Relaxed structures: InAl3P4

Films of InAl3P4 with (010) faces were cut to different thicknesses. Each has the bulk's composition, and bare surfaces. Indices refer to the conventional cell of the ordered crystal (Cm). On the hexagonal axes of the simpler crystal in which Al and In aren't told apart, (010) is of the type {11-20}. The in-plane lattice was held at the bulk's, and all atoms relaxed.

InAl3P4 (Cm), relaxed in HSE06:
{"group": "Cm", "cell": {"a": 14.612, "b": 3.937, "c": 6.819, "beta": 117.69}, "sites": [["Al", "2a", 0.2466, 0, 0.9138], ["Al", "2a", 0.253, 0.5, 0.4193], ["Al", "2a", 0.4999, 0, 0.8348], ["In", "2a", 0.0012, 0, 0.3328], ["P", "2a", 0.1864, 0.5, 0.0221], ["P", "2a", 0.1963, 0, 0.5278], ["P", "2a", 0.4294, 0, 0.0817], ["P", "2a", 0.4371, 0.5, 0.6177]]}

InAl3P4 (Cm), relaxed in r2SCAN+D4:
{"group": "Cm", "cell": {"a": 14.585, "b": 3.925, "c": 6.799, "beta": 117.66}, "sites": [["Al", "2a", 0.0001, 0.5, 0.8348], ["Al", "2a", 0.2467, 0, 0.914], ["Al", "2a", 0.2531, 0.5, 0.4191], ["In", "2a", 0.0014, 0, 0.3332], ["P", "2a", 0.1863, 0.5, 0.022], ["P", "2a", 0.1964, 0, 0.5279], ["P", "2a", 0.4291, 0, 0.0811], ["P", "2a", 0.437, 0.5, 0.6179]]}

The (010) surface of InAl3P4 (Cm), 3.9 Å film, relaxed in HSE06:
16
Lattice="12.9378 -0.003 0 -0.0159 6.8187 0 0 0 14.9653" pbc="T T F"
P 8.877 1.104 6.126
P 5.387 5.624 6.307
P 12.03 5.802 6.261
P 2.303 1.084 6.666
Al 9.84 6.017 6.966
In 6.59 0.847 7.063
Al 0.078 0.818 7.253
Al 3.348 5.967 7.337
Al 9.825 2.557 7.628
Al 6.539 4.226 7.713
In 0.113 4.258 7.903
Al 3.379 2.61 7.999
P 8.763 4.491 8.299
P 11.864 2.213 8.658
P 5.569 2.394 8.704
P 2.4 4.514 8.839

The (010) surface of InAl3P4 (Cm), 3.9 Å film, relaxed in PBEsol:
16
Lattice="12.9241 0.002 0 -0.0133 6.7994 0 0 0 14.9653" pbc="T T F"
P 8.866 1.102 6.122
P 12.011 5.789 6.246
P 5.391 5.615 6.29
P 2.298 1.08 6.62
Al 9.829 6.002 6.996
In 6.587 0.849 7.082
Al 0.08 0.815 7.255
Al 3.35 5.953 7.333
Al 9.819 2.554 7.633
Al 6.536 4.216 7.71
In 0.118 4.247 7.884
Al 3.374 2.601 7.97
P 8.753 4.48 8.345
P 11.859 2.217 8.676
P 5.555 2.388 8.72
P 2.397 4.501 8.843

The (010) surface of InAl3P4 (Cm), 3.9 Å film, relaxed in r2SCAN:
16
Lattice="12.9637 -0.0021 0 -0.0155 6.8176 0 0 0 14.9653" pbc="T T F"
P 8.897 1.105 6.131
P 5.398 5.623 6.314
P 12.051 5.802 6.263
P 2.305 1.083 6.674
Al 9.86 6.015 6.963
In 6.605 0.849 7.062
Al 0.079 0.818 7.249
Al 3.356 5.967 7.334
Al 9.846 2.557 7.632
Al 6.553 4.226 7.716
In 0.116 4.259 7.904
Al 3.386 2.608 8.002
P 8.779 4.491 8.291
P 11.888 2.213 8.652
P 5.577 2.394 8.702
P 2.408 4.514 8.835

The (010) surface of InAl3P4 (Cm), 3.9 Å film, relaxed in r2SCAN+D4:
16
Lattice="12.9191 -0.0055 0 -0.0172 6.7993 0 0 0 14.9653" pbc="T T F"
P 8.867 1.108 6.121
P 5.378 5.596 6.307
P 12.011 5.774 6.254
P 2.3 1.089 6.663
Al 9.824 6 6.958
In 6.579 0.843 7.056
Al 0.078 0.814 7.243
Al 3.341 5.953 7.33
Al 9.809 2.55 7.635
Al 6.529 4.211 7.723
In 0.111 4.245 7.909
Al 3.373 2.603 8.007
P 8.751 4.486 8.303
P 11.846 2.193 8.659
P 5.56 2.377 8.712
P 2.399 4.51 8.844

The (010) surface of InAl3P4 (Cm), 5.9 Å film, relaxed in HSE06:
24
Lattice="12.9378 -0.003 0 -0.0159 6.8187 0 0 0 16.9307" pbc="T T F"
P 12.013 5.607 6.228
P 9.002 1.34 6.343
P 5.556 5.468 6.339
P 2.367 1.166 6.409
In 6.605 0.866 6.748
Al 0.137 0.74 6.863
Al 3.377 5.974 6.894
Al 9.858 6.091 6.885
P 12.024 2.14 8.465
Al 3.077 2.17 8.465
Al 9.586 2.264 8.465
P 5.485 2.378 8.465
P 2.413 4.493 8.465
Al 6.291 4.634 8.465
P 8.804 4.616 8.465
In 12.785 4.589 8.465
Al 3.377 5.974 10.036
Al 9.858 6.091 10.046
Al 0.137 0.74 10.068
In 6.605 0.866 10.183
P 2.367 1.166 10.522
P 9.002 1.34 10.588
P 5.556 5.468 10.591
P 12.013 5.607 10.702

The (010) surface of InAl3P4 (Cm), 5.9 Å film, relaxed in PBEsol:
24
Lattice="12.9241 0.002 0 -0.0133 6.7994 0 0 0 16.9307" pbc="T T F"
P 12.003 5.583 6.22
P 8.994 1.353 6.33
P 5.558 5.445 6.327
P 2.368 1.174 6.392
In 6.605 0.857 6.766
Al 0.142 0.728 6.879
Al 3.383 5.966 6.91
Al 9.854 6.087 6.901
Al 3.064 2.146 8.465
P 12.002 2.147 8.465
Al 9.564 2.255 8.465
P 5.471 2.379 8.465
P 2.405 4.472 8.465
Al 6.283 4.637 8.465
P 8.787 4.603 8.465
In 12.768 4.593 8.465
Al 3.383 5.966 10.02
Al 9.854 6.087 10.03
Al 0.142 0.728 10.052
In 6.605 0.857 10.165
P 2.368 1.174 10.538
P 8.994 1.353 10.601
P 5.558 5.445 10.603
P 12.003 5.583 10.711

The (010) surface of InAl3P4 (Cm), 5.9 Å film, relaxed in r2SCAN:
24
Lattice="12.9637 -0.0021 0 -0.0155 6.8176 0 0 0 16.9307" pbc="T T F"
P 12.034 5.613 6.229
P 9.02 1.337 6.344
P 5.565 5.467 6.342
P 2.371 1.162 6.411
In 6.619 0.869 6.745
Al 0.137 0.746 6.857
Al 3.384 5.969 6.89
Al 9.875 6.085 6.879
P 12.05 2.142 8.465
Al 3.086 2.172 8.465
Al 9.612 2.265 8.465
P 5.493 2.382 8.465
P 2.418 4.492 8.465
Al 6.311 4.632 8.465
P 8.822 4.614 8.465
In 12.814 4.591 8.465
Al 3.384 5.969 10.041
Al 0.137 0.746 10.073
Al 9.875 6.085 10.052
In 6.619 0.869 10.185
P 2.371 1.162 10.519
P 9.02 1.337 10.587
P 5.565 5.467 10.589
P 12.034 5.613 10.702

The (010) surface of InAl3P4 (Cm), 5.9 Å film, relaxed in r2SCAN+D4:
24
Lattice="12.9191 -0.0055 0 -0.0172 6.7993 0 0 0 16.9307" pbc="T T F"
P 11.993 5.586 6.226
P 8.992 1.339 6.342
P 5.547 5.443 6.34
P 2.365 1.165 6.409
In 6.594 0.865 6.742
Al 0.136 0.742 6.855
Al 3.37 5.953 6.888
Al 9.839 6.068 6.877
P 12.007 2.129 8.465
Al 3.074 2.166 8.465
Al 9.575 2.259 8.465
P 5.474 2.371 8.465
P 2.407 4.481 8.465
Al 6.288 4.617 8.465
P 8.79 4.603 8.465
In 12.765 4.574 8.465
Al 3.37 5.953 10.042
Al 0.136 0.742 10.075
Al 9.839 6.068 10.054
In 6.594 0.865 10.188
P 2.365 1.165 10.521
P 8.992 1.339 10.588
P 5.547 5.443 10.591
P 11.993 5.586 10.704

The (010) surface of InAl3P4 (Cm), 7.9 Å film, relaxed in HSE06:
32
Lattice="12.9378 -0.003 0 -0.0159 6.8187 0 0 0 18.896" pbc="T T F"
P 12.041 5.67 6.188
P 9.015 1.268 6.286
P 5.545 5.487 6.315
P 2.375 1.164 6.498
In 6.644 0.83 6.842
Al 9.899 6.071 6.942
Al 0.158 0.742 6.992
Al 3.429 6.013 7.052
Al 9.631 2.265 8.324
Al 6.354 4.574 8.335
In 12.845 4.569 8.32
P 8.814 4.556 8.406
Al 3.113 2.244 8.456
P 12.034 2.17 8.514
P 5.505 2.362 8.466
P 2.441 4.539 8.57
P 8.918 1.128 10.326
P 5.558 5.581 10.382
Al 9.574 5.651 10.44
P 11.966 5.77 10.43
P 2.353 1.149 10.49
In 6.384 1.161 10.576
Al 12.831 1.163 10.561
Al 3.154 5.675 10.572
Al 9.906 2.603 11.844
Al 6.619 4.15 11.904
Al 3.438 2.663 11.954
In 0.167 4.241 12.054
P 8.836 4.572 12.398
P 12.022 2.076 12.581
P 2.538 4.678 12.61
P 5.581 2.262 12.708

The (010) surface of InAl3P4 (Cm), 7.9 Å film, relaxed in PBEsol:
32
Lattice="12.9241 0.002 0 -0.0133 6.7994 0 0 0 18.896" pbc="T T F"
P 12.032 5.646 6.184
P 9.008 1.275 6.278
P 5.548 5.47 6.305
P 2.375 1.17 6.482
In 6.648 0.821 6.873
Al 0.165 0.725 7.018
Al 9.9 6.068 6.972
Al 3.44 6.011 7.075
Al 9.614 2.259 8.326
Al 6.345 4.572 8.336
In 12.831 4.566 8.325
P 8.797 4.542 8.411
Al 3.101 2.228 8.456
P 12.015 2.174 8.52
P 5.491 2.362 8.471
P 2.436 4.522 8.573
P 8.905 1.124 10.323
P 5.547 5.573 10.376
Al 9.556 5.629 10.44
P 11.947 5.763 10.425
P 2.342 1.142 10.485
In 6.376 1.166 10.571
Al 12.814 1.173 10.56
Al 3.145 5.657 10.57
Al 9.909 2.612 11.821
Al 3.445 2.667 11.924
Al 6.621 4.126 11.878
In 0.18 4.219 12.023
P 8.83 4.571 12.414
P 12.017 2.071 12.591
P 2.539 4.674 12.618
P 5.577 2.246 12.712

The (010) surface of InAl3P4 (Cm), 7.9 Å film, relaxed in r2SCAN:
32
Lattice="12.9637 -0.0021 0 -0.0155 6.8176 0 0 0 18.896" pbc="T T F"
P 12.063 5.671 6.187
P 9.032 1.266 6.289
P 5.555 5.487 6.319
P 2.376 1.161 6.503
In 6.656 0.834 6.838
Al 9.916 6.063 6.929
Al 0.156 0.747 6.982
Al 3.433 6.008 7.041
Al 9.655 2.265 8.325
Al 6.373 4.574 8.337
In 12.874 4.571 8.32
P 8.834 4.556 8.402
Al 3.123 2.245 8.456
P 12.06 2.17 8.51
P 5.514 2.366 8.464
P 2.447 4.539 8.566
P 8.937 1.129 10.33
P 5.57 5.58 10.386
Al 9.597 5.653 10.44
P 11.988 5.774 10.432
P 2.36 1.149 10.494
In 6.4 1.163 10.576
Al 12.862 1.164 10.559
Al 3.166 5.675 10.571
Al 9.922 2.598 11.855
Al 6.63 4.154 11.914
Al 3.442 2.656 11.967
In 0.167 4.244 12.058
P 8.85 4.569 12.393
P 12.044 2.077 12.577
P 2.543 4.676 12.607
P 5.589 2.263 12.709

The (010) surface of InAl3P4 (Cm), 7.9 Å film, relaxed in r2SCAN+D4:
32
Lattice="12.9191 -0.0055 0 -0.0172 6.7993 0 0 0 18.896" pbc="T T F"
P 12.022 5.646 6.185
P 9.004 1.267 6.288
P 5.536 5.463 6.318
P 2.371 1.164 6.502
In 6.632 0.829 6.84
Al 9.88 6.046 6.93
Al 0.155 0.743 6.982
Al 3.42 5.992 7.043
Al 9.619 2.259 8.326
Al 6.349 4.559 8.338
In 12.826 4.554 8.32
P 8.801 4.544 8.405
Al 3.11 2.24 8.458
P 12.017 2.158 8.513
P 5.495 2.356 8.469
P 2.437 4.528 8.57
P 8.905 1.126 10.326
P 5.549 5.56 10.383
Al 9.561 5.637 10.438
P 11.946 5.753 10.427
P 2.35 1.147 10.491
In 6.375 1.157 10.576
Al 12.817 1.156 10.558
Al 3.151 5.661 10.57
Al 9.888 2.589 11.853
Al 6.606 4.14 11.914
Al 3.429 2.65 11.966
In 0.164 4.232 12.056
P 8.822 4.561 12.394
P 12.004 2.061 12.578
P 2.535 4.67 12.608
P 5.571 2.249 12.711

The (010) surface of InAl3P4 (Cm), 9.8 Å film, relaxed in HSE06:
40
Lattice="12.9378 -0.003 0 -0.0159 6.8187 0 0 0 20.8613" pbc="T T F"
P 12.038 5.634 6.188
P 5.584 5.489 6.341
P 9.054 1.293 6.362
P 2.379 1.15 6.455
In 6.673 0.84 6.81
Al 0.163 0.718 6.943
Al 3.442 6.007 6.998
Al 9.923 6.08 6.98
In 12.852 4.56 8.34
Al 3.122 2.219 8.425
Al 9.648 2.278 8.417
P 5.504 2.395 8.384
Al 6.371 4.598 8.389
P 12.05 2.161 8.465
P 2.45 4.507 8.487
P 8.824 4.57 8.455
P 2.377 1.114 10.431
Al 12.888 1.115 10.431
In 6.388 1.189 10.431
P 8.934 1.195 10.431
P 5.587 5.586 10.431
Al 3.188 5.659 10.431
Al 9.588 5.713 10.431
P 11.976 5.739 10.431
Al 3.122 2.219 12.436
P 12.05 2.161 12.396
Al 9.648 2.278 12.444
P 2.45 4.507 12.374
P 8.824 4.57 12.406
P 5.504 2.395 12.477
Al 6.371 4.598 12.472
In 12.852 4.56 12.522
Al 0.163 0.718 13.918
Al 3.442 6.007 13.863
Al 9.923 6.08 13.881
In 6.673 0.84 14.051
P 2.379 1.15 14.406
P 9.054 1.293 14.5
P 5.584 5.489 14.52
P 12.038 5.634 14.673

The (010) surface of InAl3P4 (Cm), 9.8 Å film, relaxed in PBEsol:
40
Lattice="12.9241 0.002 0 -0.0133 6.7994 0 0 0 20.8613" pbc="T T F"
P 12.031 5.608 6.185
P 5.588 5.468 6.336
P 2.381 1.158 6.443
P 9.049 1.303 6.356
In 6.68 0.828 6.844
Al 0.173 0.699 6.968
Al 3.455 6.006 7.024
Al 9.928 6.079 7.009
In 12.838 4.558 8.347
Al 3.111 2.204 8.428
Al 9.631 2.274 8.422
P 5.491 2.395 8.387
Al 6.364 4.595 8.394
P 12.032 2.164 8.468
P 2.444 4.49 8.488
P 8.809 4.558 8.458
P 2.368 1.107 10.431
Al 12.871 1.122 10.431
In 6.377 1.192 10.431
P 8.918 1.195 10.431
Al 3.182 5.641 10.431
P 5.578 5.576 10.431
Al 9.57 5.696 10.431
P 11.956 5.729 10.431
Al 3.111 2.204 12.433
P 12.032 2.164 12.394
Al 9.631 2.274 12.439
P 2.444 4.49 12.373
P 8.809 4.558 12.404
P 5.491 2.395 12.474
Al 6.364 4.595 12.468
In 12.838 4.558 12.514
Al 3.455 6.006 13.837
Al 0.173 0.699 13.893
Al 9.928 6.079 13.852
In 6.68 0.828 14.017
P 2.381 1.158 14.419
P 9.049 1.303 14.506
P 5.588 5.468 14.526
P 12.031 5.608 14.676

The (010) surface of InAl3P4 (Cm), 9.8 Å film, relaxed in r2SCAN:
40
Lattice="12.9637 -0.0021 0 -0.0155 6.8176 0 0 0 20.8613" pbc="T T F"
P 12.059 5.636 6.187
P 5.592 5.488 6.344
P 9.069 1.291 6.362
P 2.38 1.147 6.458
In 6.685 0.843 6.807
Al 0.161 0.722 6.935
Al 3.447 6.002 6.989
Al 9.939 6.074 6.968
In 12.88 4.561 8.339
Al 3.13 2.22 8.425
Al 9.671 2.279 8.416
P 5.513 2.398 8.385
Al 6.389 4.597 8.389
P 12.075 2.161 8.463
P 2.456 4.506 8.485
P 8.843 4.57 8.453
P 2.383 1.115 10.431
Al 12.918 1.118 10.431
In 6.406 1.188 10.431
P 8.955 1.197 10.431
P 5.599 5.583 10.431
Al 3.198 5.659 10.431
Al 9.613 5.713 10.431
P 12 5.742 10.431
Al 3.13 2.22 12.437
P 12.075 2.161 12.398
Al 9.671 2.279 12.445
P 2.456 4.506 12.376
P 8.843 4.57 12.408
P 5.513 2.398 12.476
Al 6.389 4.597 12.472
In 12.88 4.561 12.522
Al 0.161 0.722 13.926
Al 3.447 6.002 13.872
Al 9.939 6.074 13.893
In 6.685 0.843 14.054
P 2.38 1.147 14.403
P 9.069 1.291 14.5
P 5.592 5.488 14.517
P 12.059 5.636 14.674

The (010) surface of InAl3P4 (Cm), 9.8 Å film, relaxed in r2SCAN+D4:
40
Lattice="12.9191 -0.0055 0 -0.0172 6.7993 0 0 0 20.8613" pbc="T T F"
P 12.018 5.61 6.19
P 5.574 5.465 6.346
P 9.041 1.293 6.365
P 2.375 1.149 6.46
In 6.661 0.84 6.811
Al 0.16 0.718 6.938
Al 3.433 5.985 6.993
Al 9.903 6.056 6.973
In 12.833 4.545 8.344
Al 3.117 2.214 8.429
Al 9.635 2.273 8.421
P 5.493 2.389 8.391
Al 6.365 4.583 8.393
P 12.032 2.149 8.468
P 2.446 4.495 8.49
P 8.811 4.558 8.458
P 2.374 1.111 10.431
Al 12.874 1.11 10.431
In 6.383 1.182 10.431
P 8.924 1.193 10.431
Al 3.185 5.644 10.431
P 5.578 5.565 10.431
Al 9.576 5.697 10.431
P 11.956 5.722 10.431
P 12.032 2.149 12.393
Al 3.117 2.214 12.432
Al 9.635 2.273 12.441
P 2.446 4.495 12.371
P 8.811 4.558 12.403
P 5.493 2.389 12.471
In 12.833 4.545 12.517
Al 6.365 4.583 12.468
Al 0.16 0.718 13.923
Al 3.433 5.985 13.868
Al 9.903 6.056 13.889
In 6.661 0.84 14.05
P 2.375 1.149 14.401
P 9.041 1.293 14.496
P 5.574 5.465 14.515
P 12.018 5.61 14.672
